Relaxed structures: LiHfRhSi

In LiHfRhSi, every Si atom was replaced by Sn or Pb. Each began in the structure of LiHfRhSi, and the atoms and the lattice relaxed within its symmetry.

LiHfRhSi (F-43m), relaxed in PBEsol (VASP):
{"group": "F-43m", "cell": {"a": 6.088}, "sites": [["Hf", "4c", 0.25, 0.25, 0.25], ["Li", "4a", 0, 0, 0], ["Rh", "4b", 0, 0, 0.5], ["Si", "4d", 0.25, 0.25, 0.75]]}

LiHfRhSi (F-43m), relaxed in LDA (GPAW):
{"group": "F-43m", "cell": {"a": 6.057}, "sites": [["Hf", "4c", 0.25, 0.25, 0.25], ["Li", "4a", 0, 0, 0], ["Rh", "4b", 0, 0, 0.5], ["Si", "4d", 0.25, 0.25, 0.75]]}

LiHfRhSi (F-43m), relaxed in vdW-DF3-opt1 (Quantum ESPRESSO):
{"group": "F-43m", "cell": {"a": 6.119}, "sites": [["Hf", "4c", 0.25, 0.25, 0.25], ["Li", "4a", 0, 0, 0], ["Rh", "4b", 0, 0, 0.5], ["Si", "4d", 0.25, 0.25, 0.75]]}

LiHfRhSi (F-43m), relaxed in HSE06 (VASP):
{"group": "F-43m", "cell": {"a": 6.094}, "sites": [["Hf", "4c", 0.25, 0.25, 0.25], ["Li", "4a", 0, 0, 0], ["Rh", "4b", 0, 0, 0.5], ["Si", "4d", 0.25, 0.25, 0.75]]}

LiHfRhSn (F-43m), relaxed in vdW-DF3-opt1 (Quantum ESPRESSO):
{"group": "F-43m", "cell": {"a": 6.389}, "sites": [["Hf", "4c", 0.25, 0.25, 0.25], ["Li", "4a", 0, 0, 0], ["Rh", "4b", 0, 0, 0.5], ["Sn", "4d", 0.25, 0.25, 0.75]]}

LiHfRhPb (F-43m), relaxed in LDA (GPAW):
{"group": "F-43m", "cell": {"a": 6.399}, "sites": [["Hf", "4c", 0.25, 0.25, 0.25], ["Li", "4a", 0, 0, 0], ["Pb", "4d", 0.25, 0.25, 0.75], ["Rh", "4b", 0, 0, 0.5]]}

LiHfRhPb (F-43m), relaxed in vdW-DF3-opt1 (Quantum ESPRESSO):
{"group": "F-43m", "cell": {"a": 6.476}, "sites": [["Hf", "4c", 0.25, 0.25, 0.25], ["Li", "4a", 0, 0, 0], ["Pb", "4d", 0.25, 0.25, 0.75], ["Rh", "4b", 0, 0, 0.5]]}
